Relaxed structures: GaP

Biaxial strain was applied to GaP in the (11-20) plane. Positive strain is tensile. The atoms and the rest of the lattice relaxed, so that the only stress is the imposed one.

GaP (P63mc), relaxed in BLYP (our DFT code):
{"group": "P6_3mc", "cell": {"a": 3.947, "c": 6.506}, "sites": [["Ga", "2b", "1/3", "2/3", 0.9999], ["P", "2b", "1/3", "2/3", 0.3741]]}

GaP (P63mc), relaxed in MS-B86bl (VASP):
{"group": "P6_3mc", "cell": {"a": 3.868, "c": 6.39}, "sites": [["Ga", "2b", "1/3", "2/3", 0.0017], ["P", "2b", "1/3", "2/3", 0.3723]]}

GaP (P63mc), +0.5% biaxial strain in the (11-20) plane, relaxed in r2SCAN (our DFT code):
{"group": "Cmc2_1", "cell": {"a": 3.833, "b": 6.688, "c": 6.368}, "sites": [["Ga", "4a", 0, 0.3333, 0.4997], ["P", "4a", 0, 0.3342, 0.1263]]}

GaP (P63mc), +0.5% biaxial strain in the (11-20) plane, relaxed in PBEsol (VASP):
{"group": "Cmc2_1", "cell": {"a": 3.821, "b": 6.669, "c": 6.346}, "sites": [["Ga", "4a", 0, 0.3333, 0.4997], ["P", "4a", 0, 0.3342, 0.1263]]}

GaP (P63mc), +0.5% biaxial strain in the (11-20) plane, relaxed in MS-B86bl (VASP):
{"group": "Cmc2_1", "cell": {"a": 3.857, "b": 6.732, "c": 6.422}, "sites": [["Ga", "4a", 0, 0.3333, 0.4982], ["P", "4a", 0, 0.334, 0.1278]]}

GaP (P63mc), +0.5% biaxial strain in the (11-20) plane, relaxed in LDA (CP2K):
{"group": "Cmc2_1", "cell": {"a": 3.796, "b": 6.627, "c": 6.312}, "sites": [["Ga", "4a", 0, 0.3333, 0.4996], ["P", "4a", 0, 0.3342, 0.1264]]}

GaP (P63mc), +1% biaxial strain in the (11-20) plane, relaxed in r2SCAN (our DFT code):
{"group": "Cmc2_1", "cell": {"a": 3.824, "b": 6.722, "c": 6.4}, "sites": [["Ga", "4a", 0, 0.3332, 0.4995], ["P", "4a", 0, 0.3349, 0.1265]]}

GaP (P63mc), +1% biaxial strain in the (11-20) plane, relaxed in PBEsol (VASP):
{"group": "Cmc2_1", "cell": {"a": 3.811, "b": 6.702, "c": 6.377}, "sites": [["Ga", "4a", 0, 0.3333, 0.4995], ["P", "4a", 0, 0.3349, 0.1265]]}

GaP (P63mc), +1% biaxial strain in the (11-20) plane, relaxed in MS-B86bl (VASP):
{"group": "Cmc2_1", "cell": {"a": 3.852, "b": 6.766, "c": 6.454}, "sites": [["Ga", "4a", 0, 0.3338, 0.4981], ["P", "4a", 0, 0.3342, 0.1279]]}

GaP (P63mc), +1% biaxial strain in the (11-20) plane, relaxed in LDA (CP2K):
{"group": "Cmc2_1", "cell": {"a": 3.787, "b": 6.659, "c": 6.343}, "sites": [["Ga", "4a", 0, 0.3332, 0.4994], ["P", "4a", 0, 0.335, 0.1266]]}

GaP (P63mc), +1.5% biaxial strain in the (11-20) plane, relaxed in BLYP (our DFT code):
{"group": "Cmc2_1", "cell": {"a": 3.924, "b": 6.938, "c": 6.603}, "sites": [["Ga", "4a", 0, 0.333, 0.4997], ["P", "4a", 0, 0.3353, 0.1263]]}

GaP (P63mc), +1.5% biaxial strain in the (11-20) plane, relaxed in MS-B86bl (VASP):
{"group": "Cmc2_1", "cell": {"a": 3.847, "b": 6.799, "c": 6.486}, "sites": [["Ga", "4a", 0, 0.3332, 0.4983], ["P", "4a", 0, 0.3351, 0.1278]]}

GaP (P63mc), +1.5% biaxial strain in the (11-20) plane, relaxed in LDA (CP2K):
{"group": "Cmc2_1", "cell": {"a": 3.778, "b": 6.692, "c": 6.374}, "sites": [["Ga", "4a", 0, 0.3332, 0.4992], ["P", "4a", 0, 0.3357, 0.1268]]}

GaP (P63mc), +1.5% biaxial strain in the (11-20) plane, other dimensions held, relaxed in r2SCAN (our DFT code):
{"group": "Cmc2_1", "cell": {"a": 3.842, "b": 6.755, "c": 6.431}, "sites": [["Ga", "4a", 0, 0.3332, 0.4996], ["P", "4a", 0, 0.3349, 0.1264]]}

GaP (P63mc), +1.5% biaxial strain in the (11-20) plane, other dimensions held, relaxed in PBEsol (VASP):
{"group": "Cmc2_1", "cell": {"a": 3.831, "b": 6.735, "c": 6.409}, "sites": [["Ga", "4a", 0, 0.3333, 0.4996], ["P", "4a", 0, 0.3349, 0.1264]]}

GaP (P63mc), +1.5% biaxial strain in the (11-20) plane, other dimensions held, relaxed in MS-B86bl (VASP):
{"group": "Cmc2_1", "cell": {"a": 3.867, "b": 6.799, "c": 6.486}, "sites": [["Ga", "4a", 0, 0.3331, 0.4984], ["P", "4a", 0, 0.3348, 0.1276]]}

GaP (P63mc), +1.5% biaxial strain in the (11-20) plane, other dimensions held, relaxed in LDA (CP2K):
{"group": "Cmc2_1", "cell": {"a": 3.807, "b": 6.692, "c": 6.374}, "sites": [["Ga", "4a", 0, 0.3333, 0.4995], ["P", "4a", 0, 0.3349, 0.1265]]}
